Monoclinic Ba3Pd6P3SbAs2 from first principles

Ba3Pd6P3SbAs2 was modelled from BaPd2PAs (P4mm; itself made from BaPd2As2 by substitution) by replacing 33.3% of the As by Sb in an ordered pattern.

PBEsol: plane-wave DFT (VASP), gave the structure
PET-OMAD-S: machine-learned potential, relaxed for itself
LAK: meta-GGA DFT (VASP), at the PBEsol geometry

Computing times, on virtual CPUs of a shared server
Method | k-points | One run
PBEsol (VASP) | 5×5×4 | 3.3 min on 6 CPUs
LAK (VASP) | 5×5×4 | 4.7 min on 8 CPUs
PET-OMAD-S | n/a | under 1 s on 1 CPU
One run is the wall time to compute the 15-atom cell from scratch, at fixed geometry with those k-points, plus any analysis of its bands, orbitals and charges, which differs between methods.

The density of states is a broadened average over interpolated bands, and can be 20% or more from the value at the Fermi level itself. The formation energy's elemental references include orthorhombic P.

Monoclinic, Cm (No. 8), with a = 13.074 Å, b = 6.087 Å, c = 8.377 Å, β = 106.0°
P 2a (0.7381, 0, 0.762), 2a (0.0676, 0, 0.427), 2a (0.4040, 0, 0.101)
Sb 2a (0.5819, 0, 0.920)
As 2a (0.9245, 0, 0.580), 2a (0.2542, 0, 0.241)
Pd 4b (0.2581, 0.247, 0.992), 4b (0.0901, 0.248, 0.658), 4b (0.4217, 0.249, 0.329)
Ba 2a (0.9940, 0, 0.006), 2a (0.3268, 0, 0.659), 2a (0.6693, 0, 0.345)

Formation energy (eV/atom): PBEsol gives −0.778, PET-OMAD-S gives −0.771
Volume per atom (Å³): PBEsol gives 21.36, PET-OMAD-S gives 21.19
Bulk modulus (GPa): PET-OMAD-S gives 59
Density of states within 0.4 eV of E_F (states/eV per atom): PBEsol gives 0.41, LAK gives 0.32

It has no band gap in PBEsol.

At 0 K, PET-OMAD-S finds no imaginary vibration in a supercell of 30 atoms. Its PBEsol energy of mixing from BaPd2PAs and BaPd2PSb in the P4mm structure is +6 meV/atom.